Relaxed structures: Ba3Zn4Ga2

In Ba3Zn4Ga2, one Zn atom in 12 (next to 2 Ga and 1 Zn) was replaced by Al or Cd. All runs used one cell of 27 atoms, in which the atoms and the lattice relaxed.

Ba3Zn4Ga2 (C2/m), relaxed in PBEsol (doubtful: the cells may differ in a second way, such as a distortion that only some of them made, so their differences needn't come from the stated change):
{"group": "C2/m", "cell": {"a": 11.945, "b": 4.551, "c": 9.159, "beta": 101.38}, "sites": [["Ba", "2a", 0, 0, 0], ["Ba", "4i", 0.1658, 0.5, 0.6652], ["Ga", "4i", 0.1089, 0.5, 0.278], ["Zn", "4i", 0.0572, 0, 0.3871], ["Zn", "4i", 0.2188, 0.5, 0.0579]]}

Ba3Zn4Ga2 (C2/m), relaxed in HSE06:
{"group": "C2/m", "cell": {"a": 12.135, "b": 4.734, "c": 9.39, "beta": 103.04}, "sites": [["Ba", "2a", 0, 0, 0], ["Ba", "4i", 0.1629, 0.5, 0.663], ["Ga", "4i", 0.1103, 0.5, 0.2779], ["Zn", "4i", 0.0616, 0, 0.3851], ["Zn", "4i", 0.2162, 0.5, 0.0595]]}

Ba3Zn4Ga2 (C2/m), relaxed in HSE03:
{"group": "C2/m", "cell": {"a": 12.166, "b": 4.726, "c": 9.398, "beta": 102.75}, "sites": [["Ba", "2a", 0, 0, 0], ["Ba", "4i", 0.1637, 0.5, 0.663], ["Ga", "4i", 0.1095, 0.5, 0.2778], ["Zn", "4i", 0.0605, 0, 0.3847], ["Zn", "4i", 0.2166, 0.5, 0.0593]]}

Al substituting for Zn (next to 2 Ga and 1 Zn) in Ba3Zn4Ga2 (C2/m), 1 in 12, relaxed in PBEsol (doubtful: the cells may differ in a second way, such as a distortion that only some of them made, so their differences needn't come from the stated change):
27
Lattice="6.1981 6.6171 0.249 -6.1981 6.6171 -0.249 -1.3087 0 8.9977" pbc="T T T"
Ba 0.012 4.397 0.019
Ba 0.012 8.838 0.019
Zn -3.524 4.426 0.402
Zn -3.524 8.808 0.402
Zn 2.65 6.617 0.625
Ga 1.007 2.193 2.56
Ga 0.997 6.617 2.581
Ga 1.007 11.041 2.56
Ba -2.465 6.617 2.973
Ba 3.672 4.4 3.157
Al -6.032 6.617 3.241
Ba 3.672 8.834 3.157
Zn 0.189 4.399 3.511
Zn 0.189 8.835 3.511
Zn -1.485 4.401 5.5
Zn -1.485 8.833 5.5
Zn 4.691 6.617 5.71
Ba -5.006 4.42 5.835
Ba -5.006 8.814 5.835
Ba 1.195 6.617 6.069
Ga -2.322 2.199 6.409
Ga -2.322 11.035 6.409
Ga -2.269 6.617 6.473
Zn -3.969 6.617 8.377
Zn 2.22 4.389 8.591
Zn 2.22 8.845 8.591
Ba 4.859 6.617 9.202

Al substituting for Zn (next to 2 Ga and 1 Zn) in Ba3Zn4Ga2 (C2/m), 1 in 12, relaxed in HSE06:
27
Lattice="6.1603 6.9798 -0.0399 -6.1603 6.9798 0.0399 -1.7312 0 9.2746" pbc="T T T"
Ba 0.019 4.62 0.03
Ba 0.019 9.339 0.03
Zn 2.548 6.98 0.517
Zn -3.595 4.696 0.59
Zn -3.595 9.264 0.59
Ga 0.799 2.265 2.555
Ga 0.809 6.98 2.566
Ga 0.799 11.694 2.555
Ba 3.486 4.623 3.081
Ba 3.486 9.336 3.081
Ba -2.599 6.98 3.224
Zn 0.051 4.633 3.536
Al -6.174 6.98 3.525
Zn 0.051 9.326 3.536
Zn 4.385 6.98 5.616
Zn -1.759 4.64 5.799
Zn -1.759 9.32 5.799
Ba 0.925 6.98 6.137
Ba -5.245 4.685 6.177
Ba -5.245 9.275 6.177
Ga -2.554 2.323 6.688
Ga -2.554 11.637 6.688
Ga -2.478 6.98 6.792
Zn 1.848 4.625 8.657
Zn 1.848 9.334 8.657
Zn -4.248 6.98 8.774
Ba 4.388 6.98 9.152

Al substituting for Zn (next to 2 Ga and 1 Zn) in Ba3Zn4Ga2 (C2/m), 1 in 12, relaxed in HSE03:
27
Lattice="6.1615 6.9864 -0.0463 -6.1615 6.9864 0.0463 -1.7405 0 9.2694" pbc="T T T"
Ba 0.016 4.622 0.032
Ba 0.016 9.351 0.032
Zn 2.547 6.986 0.506
Zn -3.593 4.701 0.591
Zn -3.593 9.272 0.591
Ga 0.801 2.268 2.555
Ga 0.811 6.986 2.56
Ga 0.801 11.705 2.555
Ba 3.481 4.628 3.067
Ba 3.481 9.344 3.067
Ba -2.601 6.986 3.222
Zn 0.042 4.638 3.545
Al -6.181 6.986 3.534
Zn 0.042 9.335 3.545
Zn 4.383 6.986 5.599
Zn -1.753 4.643 5.784
Zn -1.753 9.33 5.784
Ba 0.921 6.986 6.132
Ba -5.249 4.691 6.184
Ba -5.249 9.282 6.184
Ga -2.567 2.327 6.684
Ga -2.567 11.646 6.684
Ga -2.483 6.986 6.794
Zn 1.832 4.632 8.652
Zn 1.832 9.34 8.652
Zn -4.261 6.986 8.78
Ba 4.38 6.986 9.141

Cd substituting for Zn (next to 2 Ga and 1 Zn) in Ba3Zn4Ga2 (C2/m), 1 in 12, relaxed in PBEsol:
27
Lattice="5.9473 6.9419 -0.1568 -5.9473 6.9419 0.1568 -1.8488 0 8.9697" pbc="T T T"
Ba -5.93 6.942 0.173
Zn 2.547 6.942 0.501
Zn -3.459 4.602 0.579
Zn -3.459 9.282 0.579
Ga 0.84 2.41 2.428
Ga 0.84 11.474 2.428
Ga 0.855 6.942 2.491
Ba -2.53 6.942 2.98
Ba -2.552 2.326 3.07
Ba -2.552 11.558 3.07
Zn -0.003 4.66 3.458
Zn -0.003 9.224 3.458
Cd -5.904 6.942 3.701
Zn 4.071 6.942 5.443
Zn -1.885 4.646 5.467
Zn -1.885 9.238 5.467
Ba 0.708 2.398 5.946
Ba 0.68 6.942 5.944
Ba 0.708 11.486 5.946
Ga -2.781 6.942 6.395
Ga -2.65 2.315 6.535
Ga -2.65 11.569 6.535
Zn 1.637 4.638 8.404
Zn 1.637 9.245 8.404
Zn -4.402 6.942 8.455
Ba -1.854 4.683 8.937
Ba -1.854 9.201 8.937

Cd substituting for Zn (next to 2 Ga and 1 Zn) in Ba3Zn4Ga2 (C2/m), 1 in 12, relaxed in HSE06:
27
Lattice="6.0699 7.1738 -0.2048 -6.0699 7.1738 0.2048 -1.9537 0 9.1854" pbc="T T T"
Ba -6.056 7.174 0.21
Zn 2.555 7.174 0.503
Zn -3.562 4.759 0.649
Zn -3.562 9.588 0.649
Ga 0.856 2.471 2.495
Ga 0.867 7.174 2.542
Ga 0.856 11.876 2.495
Ba -2.58 7.174 3.1
Ba -2.608 2.403 3.16
Ba -2.608 11.944 3.16
Zn 0.027 4.813 3.52
Zn 0.027 9.534 3.52
Cd -6.017 7.174 3.81
Zn 4.072 7.174 5.513
Zn -2.008 4.8 5.626
Zn -2.008 9.548 5.626
Ba 0.651 2.46 6.062
Ba 0.637 7.174 6.053
Ba 0.651 11.887 6.062
Ga -2.88 7.174 6.581
Ga -2.781 2.393 6.687
Ga -2.781 11.955 6.687
Zn 1.627 4.788 8.545
Zn 1.627 9.559 8.545
Zn -4.511 7.174 8.673
Ba -1.957 4.823 9.164
Ba -1.957 9.525 9.164

Cd substituting for Zn (next to 2 Ga and 1 Zn) in Ba3Zn4Ga2 (C2/m), 1 in 12, relaxed in HSE03:
27
Lattice="6.0799 7.168 -0.1935 -6.0799 7.168 0.1935 -1.9394 0 9.1968" pbc="T T T"
Ba -6.066 7.168 0.199
Zn 2.562 7.168 0.503
Zn -3.561 4.757 0.641
Zn -3.561 9.579 0.641
Ga 0.856 2.471 2.498
Ga 0.862 7.168 2.541
Ga 0.856 11.865 2.498
Ba -2.586 7.168 3.104
Ba -2.614 2.401 3.161
Ba -2.614 11.935 3.161
Zn 0.023 4.808 3.524
Zn 0.023 9.528 3.524
Cd -6.033 7.168 3.798
Zn 4.098 7.168 5.536
Zn -1.989 4.794 5.635
Zn -1.989 9.542 5.635
Ba 0.672 2.456 6.072
Ba 0.656 7.168 6.061
Ba 0.672 11.88 6.072
Ga -2.859 7.168 6.594
Ga -2.766 2.39 6.693
Ga -2.766 11.945 6.693
Zn 1.641 4.785 8.564
Zn 1.641 9.551 8.564
Zn -4.503 7.168 8.686
Ba -1.943 4.816 9.175
Ba -1.943 9.52 9.175
